Relaxed structures: MoPt3Cu2

Films of MoPt3Cu2 were cut with (110) or (101) faces. Each has the bulk's composition, and bare surfaces. Indices refer to the conventional cell of the ordered crystal (P4/mmm). On the tetragonal axes of the simpler crystal in which Cu and Mo aren't told apart, (110) is of the type {110} and (101) is of the type {301}. The in-plane lattice was held at the bulk's, and all atoms relaxed.

The (110) surface of MoPt3Cu2 (P4/mmm), 11.7 Å film, relaxed in r2SCAN:
36
Lattice="10.9881 0 0 0 3.9114 0 0 0 22.7419" pbc="T T F"
Pt 1.962 0 6.522
Pt 5.494 0 6.511
Pt 9.026 0 6.522
Cu 3.742 1.956 6.504
Cu 7.247 1.956 6.504
Mo 0 1.956 6.602
Mo 0 0 8.284
Cu 3.755 0 8.432
Cu 7.233 0 8.432
Pt 5.494 1.956 8.425
Pt 1.899 1.956 8.462
Pt 9.089 1.956 8.462
Pt 1.917 0 10.393
Pt 5.494 0 10.399
Pt 9.071 0 10.393
Mo 0 1.956 10.447
Cu 3.751 1.956 10.388
Cu 7.237 1.956 10.388
Mo 0 0 12.295
Pt 1.917 1.956 12.349
Pt 5.494 1.956 12.343
Pt 9.071 1.956 12.349
Cu 3.751 0 12.354
Cu 7.237 0 12.354
Pt 1.899 0 14.28
Pt 5.494 0 14.317
Pt 9.089 0 14.28
Cu 3.755 1.956 14.31
Cu 7.233 1.956 14.31
Mo 0 1.956 14.457
Mo 0 0 16.14
Cu 3.742 0 16.237
Cu 7.247 0 16.237
Pt 1.962 1.956 16.22
Pt 5.494 1.956 16.231
Pt 9.026 1.956 16.22

The (110) surface of MoPt3Cu2 (P4/mmm), 11.7 Å film, relaxed in PBEsol:
36
Lattice="10.9344 0 0 0 3.8895 0 0 0 22.7419" pbc="T T F"
Pt 5.467 0 6.542
Cu 3.722 1.945 6.526
Cu 7.212 1.945 6.526
Pt 1.946 0 6.554
Pt 8.988 0 6.554
Mo 0 1.945 6.624
Mo 0 0 8.325
Pt 5.467 1.945 8.439
Cu 3.733 0 8.45
Cu 7.201 0 8.45
Pt 1.89 1.945 8.475
Pt 9.044 1.945 8.475
Pt 1.903 0 10.4
Pt 5.467 0 10.404
Pt 9.032 0 10.4
Mo 0 1.945 10.436
Cu 3.731 1.945 10.394
Cu 7.204 1.945 10.394
Mo 0 0 12.306
Cu 3.731 0 12.348
Cu 7.204 0 12.348
Pt 1.903 1.945 12.342
Pt 5.467 1.945 12.338
Pt 9.032 1.945 12.342
Pt 1.89 0 14.267
Pt 5.467 0 14.302
Pt 9.044 0 14.267
Cu 3.733 1.945 14.291
Cu 7.201 1.945 14.291
Mo 0 1.945 14.417
Mo 0 0 16.117
Cu 3.722 0 16.216
Cu 7.212 0 16.216
Pt 1.946 1.945 16.188
Pt 5.467 1.945 16.2
Pt 8.988 1.945 16.188
